Relaxed structures: TiSO5

Hydrostatic pressure was applied to TiSO5. The atoms and the lattice relaxed at each pressure.

TiSO5 (Pnma), relaxed in TPSS (VASP):
{"group": "Pnma", "cell": {"a": 11.204, "b": 5.296, "c": 6.641}, "sites": [["O", "4a", 0, 0, 0], ["O", "4c", 0.0891, 0.75, 0.3299], ["O", "4c", 0.2158, 0.25, 0.976], ["O", "8d", 0.1273, 0.5192, 0.6375], ["S", "4c", 0.1548, 0.75, 0.5243], ["Ti", "4c", 0.0576, 0.25, 0.8417]]}

TiSO5 (Pnma), at 1.5 GPa, relaxed in PBEsol (VASP):
{"group": "Pnma", "cell": {"a": 11.075, "b": 5.226, "c": 6.55}, "sites": [["O", "4a", 0, 0, 0], ["O", "4c", 0.0923, 0.75, 0.3243], ["O", "4c", 0.2137, 0.25, 0.9807], ["O", "8d", 0.1257, 0.517, 0.6364], ["S", "4c", 0.1554, 0.75, 0.5233], ["Ti", "4c", 0.0567, 0.25, 0.8422]]}

TiSO5 (Pnma), at 3 GPa, relaxed in PBEsol (VASP):
{"group": "Pnma", "cell": {"a": 11.038, "b": 5.2, "c": 6.512}, "sites": [["O", "4a", 0, 0, 0], ["O", "4c", 0.0951, 0.75, 0.3206], ["O", "4c", 0.2125, 0.25, 0.9846], ["O", "8d", 0.1247, 0.516, 0.6351], ["S", "4c", 0.1559, 0.75, 0.5224], ["Ti", "4c", 0.0565, 0.25, 0.8413]]}

TiSO5 (Pnma), at 4.5 GPa, relaxed in PBEsol (VASP):
{"group": "Pnma", "cell": {"a": 10.997, "b": 5.176, "c": 6.471}, "sites": [["O", "4a", 0, 0, 0], ["O", "4c", 0.0983, 0.75, 0.3163], ["O", "4c", 0.2111, 0.25, 0.9892], ["O", "8d", 0.1235, 0.515, 0.6334], ["S", "4c", 0.1565, 0.75, 0.5214], ["Ti", "4c", 0.0562, 0.25, 0.8402]]}

TiSO5 (Pnma), at 6 GPa, relaxed in PBEsol (VASP):
{"group": "Pnma", "cell": {"a": 10.954, "b": 5.154, "c": 6.428}, "sites": [["O", "4a", 0, 0, 0], ["O", "4c", 0.1016, 0.75, 0.3116], ["O", "4c", 0.2098, 0.25, 0.994], ["O", "8d", 0.1223, 0.5141, 0.6314], ["S", "4c", 0.1571, 0.75, 0.5201], ["Ti", "4c", 0.0559, 0.25, 0.8391]]}

TiSO5 (Pnma), at 6 GPa, relaxed in TPSS (VASP):
{"group": "Pnma", "cell": {"a": 11.045, "b": 5.192, "c": 6.485}, "sites": [["O", "4a", 0, 0, 0], ["O", "4c", 0.1004, 0.75, 0.3144], ["O", "4c", 0.2108, 0.25, 0.9921], ["O", "8d", 0.1233, 0.5151, 0.6318], ["S", "4c", 0.157, 0.75, 0.5205], ["Ti", "4c", 0.0566, 0.25, 0.8378]]}
